YFeGe2 (R-3m)

The starting structure is a calculated one from the Alexandria database (agm001924315).

Method
Structure relaxed by PBEsol in our DFT code. Also run on that structure: the hybrid HSE06 (our DFT code). Relaxed separately: the machine-learned potential MACE-MPA-0 and r2SCAN (our DFT code).

Computing times, on virtual CPUs of a shared AMD EPYC server
Method | k-points | One run
PBEsol (our DFT code) | 10×10×10 | 36 s on 1 CPU
r2SCAN (our DFT code) | 10×10×10 | 43 s on 1 CPU
v2-sregTM (VASP) | 10×10×10 | not given
HSE06 (our DFT code) | 10×10×10 | 68 s on 12 CPUs
MACE-MPA-0 | n/a | under 1 s on 1 CPU
PBEsol+DMFT (w2dynamics) | 10×10×10 | not given
One run is the wall time to compute the 4-atom cell from scratch, at fixed geometry with those k-points, plus any analysis of its bands, orbitals and charges, which differs between methods. DMFT's k-points and times are for primitive cells, which can have fewer atoms, and one run covers its bands and all the iterations of its loop.

HSE06 tends to make a metal's bands too wide and its moments too large, so a GGA is often nearer to measurement. The density of states is a broadened average over interpolated bands, and can be 20% or more from the value at the Fermi level itself. Bulk YFeGe2 was computed with parallel spins. At its relaxed geometry under PBEsol, the lower of two antiparallel starts ends about 25 meV per magnetic atom lower, so the moment, gap and stability given are not the ground state's.

Structure
The crystal is trigonal (R-3m). Its primitive cell in extended XYZ format, in Å:
4
Lattice="1.9984 3.4614 0 -1.9984 3.4614 0 0 -2.3076 4.9277" pbc="T T T"
Fe 0 2.308 2.464
Ge 0 0 3.199
Ge 0 4.615 1.728
Y 0 0 0

Properties
Formation energy (eV/atom): PBEsol gives −0.559, MACE-MPA-0 gives −0.480
Spin moment per atom (μB): PBEsol gives 0.17, HSE06 gives 0.47, r2SCAN gives 0.50
Volume per atom (Å³): PBEsol gives 17.04, MACE-MPA-0 gives 17.89
Bulk modulus (GPa): PBEsol gives 103, MACE-MPA-0 gives 98
Density of states at E_F (states/eV per atom): PBEsol gives 0.72, HSE06 gives 0.32, r2SCAN gives 0.46
Shear modulus (GPa): PBEsol gives 41, MACE-MPA-0 gives 45
Debye temperature from elasticity (K): PBEsol gives 311, MACE-MPA-0 gives 329

It has no band gap in PBEsol, and the states at the Fermi level are mainly Fe d. It has none in HSE06 either. Local-orbital LDA in the program CP2K disagrees on the spin moment per atom, giving 0.00 μB. Dynamical mean-field theory (PBEsol+DMFT in w2dynamics; U = 6.6 eV and J = 0.82 eV on Fe d) describes the paramagnet at 600 K. Such results depend on U and J. The paramagnet is a Fermi liquid. It has a mass enhancement of 1.6 and no large unscreened d moment.

Stability
At 0 K, PBEsol finds no imaginary vibration at the zone centre.